Orthorhombic TaTi2VO8 from first principles

TaTi2VO8 was derived from TaNb3O8 (Pmmm; itself made from NbO2 by substitution) by replacing 66.7% of the Nb by Ti in an ordered pattern, then replacing Nb by V.

r2SCAN: meta-GGA DFT (VASP), gave the structure
PBEsol: plane-wave DFT (VASP), relaxed for itself
PET-OMat-S: machine-learned potential, relaxed for itself

Computing times, on virtual CPUs of a shared Intel Xeon server
Method | k-points | One run
r2SCAN (VASP) | 10×5×5 | 2.6 min on 12 CPUs
PBEsol (VASP) | 10×5×5 | 3.1 min on 4 CPUs
SCAN (VASP) | 10×5×5 | 37 min on 4 CPUs
PET-OMat-S | n/a | under 1 s on 1 CPU
One run is the wall time to compute the 12-atom cell from scratch, at fixed geometry with those k-points, plus any analysis of its bands, orbitals and charges, which differs between methods.

r2SCAN tends to overstate a metal's moments. r2SCAN often misses the gap of magnetic compounds like this one. The density of states is a broadened average over interpolated bands, and can be 20% or more from the value at the Fermi level itself. The spins were started parallel, and another order may lie lower.

{"space_group": "Pmmm (No. 47)", "abc_angstrom": [2.992, 6.557, 6.584], "angles": [90, 90, 90], "sites": [["O", "2q", 0, 0, 0.3035], ["O", "2p", 0.5, 0.3008, 0.5], ["O", "2r", 0, 0.5, 0.2031], ["O", "2o", 0.5, 0.1914, 0], ["Ti", "1a", 0, 0, 0], ["V", "1f", 0.5, 0.5, 0], ["Ti", "1g", 0, 0.5, 0.5], ["Ta", "1d", 0.5, 0, 0.5]]}

Property | r2SCAN | PBEsol | PET-OMat-S
Formation energy (eV/atom) | −3.091 | −2.871 | n/a
Spin moment per atom (μB) | 0.16 | 0.15 | n/a
Volume per atom (Å³) | 10.77 | 10.63 | 11.14
Bulk modulus (GPa) | n/a | n/a | 203
Density of states within 0.4 eV of E_F (states/eV per atom) | 0.31 | 0.43 | n/a

It has no band gap in r2SCAN, and the states at the Fermi level are mainly V d and Ti d.

At 0 K, PET-OMat-S finds it unstable, with imaginary vibration at the zone centre (down to 208i cm⁻¹).